Relaxed structures: PtSe2

In PtSe2, every Pt atom was replaced by Ti or V. Each began in the structure of PtSe2, and the atoms and the lattice relaxed within its symmetry.

PtSe2 (P-3m1), relaxed in LDA (Quantum ESPRESSO):
{"group": "P-3m1", "cell": {"a": 3.74, "c": 4.745}, "sites": [["Pt", "1a", 0, 0, 0], ["Se", "2d", "1/3", "2/3", 0.2655]]}

TiSe2 (P-3m1), relaxed in PBE+D3(BJ) (VASP):
{"group": "P-3m1", "cell": {"a": 3.482, "c": 5.871}, "sites": [["Se", "2d", "1/3", "2/3", 0.2649], ["Ti", "1a", 0, 0, 0]]}

VSe2 (P-3m1), held on the lattice of PtSe2, spin-polarized, relaxed in PBE+D3(BJ) (VASP):
{"group": "P-3m1", "cell": {"a": 3.772, "c": 4.817}, "sites": [["Se", "2d", "1/3", "2/3", 0.2659], ["V", "1a", 0, 0, 0]]}

VSe2 (P-3m1), held on the lattice of PtSe2, spin-polarized, relaxed in r2SCAN+rVV10 (VASP) (doubtful: it relaxed to a cell whose proportions differ from the given one's by over 8%):
{"group": "P-3m1", "cell": {"a": 3.733, "c": 5.295}, "sites": [["Se", "2d", "1/3", "2/3", 0.2572], ["V", "1a", 0, 0, 0]]}
